Hg4Cr2As3I3 (Pm)

The starting structure is that of Cd2MnTe3 (P3m1), with Te replaced by equal parts of As and I and Cd replaced by Hg and Mn replaced by Cr in one ordered arrangement.

The geometry is from PBEsol (VASP, 500 eV cutoff) under symmetry constraints. Values from the machine-learned potential PET-OMat-S follow a separate relaxation.

Computing times, on virtual CPUs of a shared server
Method | k-points | One run
PBEsol (VASP) | 4×7×3 | 4.3 min on 12 CPUs
PET-OMat-S | n/a | under 1 s on 1 CPU
One run is the wall time to compute the 12-atom cell from scratch, at fixed geometry with those k-points, plus any analysis of its bands, orbitals and charges, which differs between methods.

A machine-learned potential finds that this structure, once disturbed, distorts and gains at least 11 meV per atom. The density of states is a broadened average over interpolated bands, and can be 20% or more from the value at the Fermi level itself. The formation energy's elemental references include the I2 molecule. Bulk Hg4Cr2As3I3 was computed with parallel spins. At its relaxed geometry under PBEsol, one antiparallel start ends about 180 meV per magnetic atom higher, and no other order was tried. The k-mesh alone can make changes of about 3% in the density of states, so its trend here is hardly resolved.

Monoclinic, Pm (No. 6), with a = 7.601 Å, b = 4.518 Å, c = 10.521 Å, β = 91.7°
Cr 1a (0.313, 0, 0.6571), 1b (0.879, 1/2, 0.6518)
As 1a (0.994, 0, 0.2786), 1b (0.199, 1/2, 0.6353), 1a (0.345, 0, 0.8876)
I 1b (0.423, 1/2, 0.2491), 1a (0.664, 0, 0.5877), 1b (0.872, 1/2, 0.9085)
Hg 1a (0.112, 0, 0.0552), 1b (0.048, 1/2, 0.4033), 1b (0.487, 1/2, 0.9289), 1a (0.664, 0, 0.2570)

At 0 K, PET-OMat-S finds a vibration that is very soft or unstable. In PBEsol it is unstable against its elements.

Formation energy (eV/atom): PBEsol gives 0.026, PET-OMat-S gives −0.008
Spin moment per atom (μB): PBEsol gives 0.66
Volume per atom (Å³): PBEsol gives 30.09, PET-OMat-S gives 33.22
Density of states within 0.4 eV of E_F (states/eV per atom): PBEsol gives 0.24

It has no band gap in PBEsol.